Relaxed structures: CaZnSi2O6

In CaZnSi2O6, every Zn atom was replaced by Mg or Cd. Each began in the structure of CaZnSi2O6, and the atoms and the lattice relaxed within its symmetry.

CaMgSi2O6 (C2/c), relaxed in r2SCAN:
{"group": "C2/c", "cell": {"a": 9.759, "b": 8.907, "c": 5.26, "beta": 105.99}, "sites": [["Ca", "4e", 0, 0.3007, 0.75], ["Mg", "4e", 0, 0.0913, 0.25], ["O", "8f", 0.1156, 0.0877, 0.6426], ["O", "8f", 0.1382, 0.2495, 0.1799], ["O", "8f", 0.1494, 0.4826, 0.5027], ["Si", "8f", 0.2136, 0.4065, 0.2691]]}

CaMgSi2O6 (C2/c), relaxed in r2SCAN+rVV10:
{"group": "C2/c", "cell": {"a": 9.723, "b": 8.865, "c": 5.24, "beta": 105.76}, "sites": [["Ca", "4e", 0, 0.3019, 0.75], ["Mg", "4e", 0, 0.0908, 0.25], ["O", "8f", 0.1154, 0.0879, 0.6423], ["O", "8f", 0.1386, 0.2483, 0.1788], ["O", "8f", 0.1487, 0.4811, 0.5055], ["Si", "8f", 0.2136, 0.406, 0.27]]}

CaCdSi2O6 (C2/c), relaxed in r2SCAN:
{"group": "C2/c", "cell": {"a": 10.085, "b": 9.43, "c": 5.275, "beta": 103.4}, "sites": [["Ca", "4e", 0, 0.3034, 0.25], ["Cd", "4e", 0, 0.0955, 0.75], ["O", "8f", 0.1251, 0.0988, 0.168], ["O", "8f", 0.1338, 0.267, 0.6601], ["O", "8f", 0.1555, 0.4747, 0.0131], ["Si", "8f", 0.2113, 0.4097, 0.7605]]}

CaCdSi2O6 (C2/c), relaxed in PBEsol:
{"group": "C2/c", "cell": {"a": 10.072, "b": 9.406, "c": 5.275, "beta": 103.37}, "sites": [["Ca", "4e", 0, 0.3028, 0.25], ["Cd", "4e", 0, 0.0956, 0.75], ["O", "8f", 0.1241, 0.0992, 0.1669], ["O", "8f", 0.1333, 0.2661, 0.6568], ["O", "8f", 0.1546, 0.4726, 0.0166], ["Si", "8f", 0.2112, 0.4093, 0.7618]]}

CaCdSi2O6 (C2/c), relaxed in r2SCAN+rVV10:
{"group": "C2/c", "cell": {"a": 10.039, "b": 9.387, "c": 5.238, "beta": 102.8}, "sites": [["Ca", "4e", 0, 0.305, 0.25], ["Cd", "4e", 0, 0.0948, 0.75], ["O", "8f", 0.1252, 0.0993, 0.1679], ["O", "8f", 0.1338, 0.2664, 0.6591], ["O", "8f", 0.1548, 0.4719, 0.0204], ["Si", "8f", 0.2111, 0.4091, 0.7634]]}

CaCdSi2O6 (C2/c), held on the lattice of CaZnSi2O6, relaxed in r2SCAN:
{"group": "C2/c", "cell": {"a": 9.815, "b": 8.95, "c": 5.256, "beta": 105.93}, "sites": [["Ca", "4e", 0, 0.3075, 0.75], ["Cd", "4e", 0, 0.0916, 0.25], ["O", "8f", 0.1238, 0.1012, 0.6665], ["O", "8f", 0.1389, 0.254, 0.1542], ["O", "8f", 0.1477, 0.4747, 0.4997], ["Si", "8f", 0.2093, 0.4076, 0.2565]]}

CaCdSi2O6 (C2/c), held on the lattice of CaZnSi2O6, relaxed in PBEsol:
{"group": "C2/c", "cell": {"a": 9.822, "b": 8.928, "c": 5.26, "beta": 106.05}, "sites": [["Ca", "4e", 0, 0.3076, 0.75], ["Cd", "4e", 0, 0.0922, 0.25], ["O", "8f", 0.1227, 0.1016, 0.6661], ["O", "8f", 0.1394, 0.2523, 0.1512], ["O", "8f", 0.1465, 0.4739, 0.4992], ["Si", "8f", 0.2095, 0.4072, 0.2562]]}

CaCdSi2O6 (C2/c), held on the lattice of CaZnSi2O6, relaxed in r2SCAN+rVV10:
{"group": "C2/c", "cell": {"a": 9.776, "b": 8.9, "c": 5.234, "beta": 105.62}, "sites": [["Ca", "4e", 0, 0.3089, 0.75], ["Cd", "4e", 0, 0.091, 0.25], ["O", "8f", 0.1237, 0.1021, 0.666], ["O", "8f", 0.1395, 0.2528, 0.1524], ["O", "8f", 0.147, 0.4731, 0.5026], ["Si", "8f", 0.2092, 0.407, 0.2574]]}
